Relaxed structures: IrPtSi2

One point defect at a time was put into IrPtSi2: Pt vacancy; Ir interstitial. The perfect cell has 32 atoms. Its lattice was held, and the atoms relaxed.

A neutral Pt vacancy in IrPtSi2 (P21/m), 32-atom cell, relaxed in PBE (VASP):
31
Lattice="-5.4391 0 6.0627 5.5068 0 6.1266 -5.4729 7.1592 -0.0319" pbc="T T T"
Pt -5.461 6.328 1.202
Ir -2.704 2.699 1.799
Si -4.412 4.475 2.502
Si 1.096 0.895 2.575
Si -6.495 6.247 3.526
Si -1.022 2.702 3.558
Ir -2.74 4.449 4.243
Ir -2.748 0.895 4.253
Ir 2.861 0.895 4.272
Pt -5.469 4.379 4.84
Pt 0.052 0.895 4.88
Pt 0.004 4.57 4.872
Si -9.147 6.303 5.543
Si -3.675 2.646 5.575
Si 1.863 2.684 5.634
Si -3.61 6.265 5.602
Si 3.782 0.895 6.541
Si -7.27 4.478 6.497
Si -1.797 4.471 6.529
Si -1.816 0.895 6.555
Pt -5.427 2.621 7.297
Pt -5.42 6.301 7.348
Pt 0.053 2.648 7.38
Ir -2.689 2.713 7.893
Ir -8.162 6.236 7.861
Ir -2.671 6.25 7.894
Si 1.19 0.895 8.65
Si -4.378 4.474 8.597
Si -6.541 6.299 9.636
Si -1.069 2.65 9.668
Ir -2.707 4.5 10.338

A neutral Ir interstitial in IrPtSi2 (P21/m), 32-atom cell, relaxed in PBE (VASP):
33
Lattice="-5.4391 0 6.0627 5.5068 0 6.1266 -5.4729 7.1592 -0.0319" pbc="T T T"
Pt -5.446 6.264 0.948
Ir -2.722 2.628 1.806
Si 1.161 1.042 2.437
Si -4.312 4.328 2.405
Si -1.006 2.663 3.537
Ir -4.552 6.264 3.562
Si -6.805 6.264 3.66
Ir -2.723 0.977 4.235
Ir 2.818 0.988 4.286
Ir -2.655 4.381 4.254
Pt 0.046 4.452 4.824
Pt 0.021 1.144 5.082
Pt -5.452 4.226 5.05
Si -9.058 6.264 5.477
Si -3.525 6.264 5.647
Si -3.612 2.704 5.659
Si 1.861 2.666 5.691
Si -7.278 4.435 6.529
Si -1.728 4.514 6.538
Si -1.805 0.934 6.561
Si 3.745 0.855 6.57
Pt -5.459 2.67 7.342
Pt -5.379 6.264 7.291
Pt 0.014 2.699 7.374
Ir -8.06 6.264 7.781
Ir -2.689 2.741 7.901
Ir -2.677 6.264 7.897
Si 1.084 0.875 8.646
Si -4.389 4.495 8.614
Si -0.972 2.706 9.632
Si -6.484 6.264 9.612
Ir -2.689 4.393 10.33
Pt 0.08 0.917 10.919
